Relaxed structures: Zr3TiS8

Hydrostatic pressure was applied to Zr3TiS8. The atoms and the lattice relaxed at each pressure.

Zr3TiS8 (Amm2), at 1.5 GPa, relaxed in PBE (GPAW):
{"group": "Amm2", "cell": {"a": 4.299, "b": 8.775, "c": 12.595}, "sites": [["S", "2b", 0.5, 0, 0.1464], ["S", "2b", 0.5, 0, 0.3939], ["S", "2b", 0.5, 0, 0.6491], ["S", "2b", 0.5, 0, 0.9091], ["S", "4d", 0, 0.2294, 0.8529], ["S", "4d", 0, 0.2439, 0.0978], ["Ti", "2a", 0, 0, 0.9992], ["Zr", "2a", 0, 0, 0.503], ["Zr", "4e", 0.5, 0.2479, 0.2489]]}

Zr3TiS8 (Amm2), at 3 GPa, relaxed in PBE (GPAW):
{"group": "Amm2", "cell": {"a": 4.288, "b": 8.726, "c": 12.507}, "sites": [["S", "2b", 0.5, 0, 0.1454], ["S", "2b", 0.5, 0, 0.3931], ["S", "2b", 0.5, 0, 0.6482], ["S", "2b", 0.5, 0, 0.9082], ["S", "4d", 0, 0.2297, 0.8539], ["S", "4d", 0, 0.2438, 0.0986], ["Ti", "2a", 0, 0, 0.9993], ["Zr", "2a", 0, 0, 0.5025], ["Zr", "4e", 0.5, 0.248, 0.2491]]}

Zr3TiS8 (Amm2), at 4.5 GPa, relaxed in PBE (GPAW):
{"group": "Amm2", "cell": {"a": 4.273, "b": 8.686, "c": 12.43}, "sites": [["S", "2b", 0.5, 0, 0.1445], ["S", "2b", 0.5, 0, 0.3922], ["S", "2b", 0.5, 0, 0.6475], ["S", "2b", 0.5, 0, 0.9075], ["S", "4d", 0, 0.2298, 0.8548], ["S", "4d", 0, 0.2438, 0.0993], ["Ti", "2a", 0, 0, 0.9995], ["Zr", "2a", 0, 0, 0.5021], ["Zr", "4e", 0.5, 0.2481, 0.2492]]}
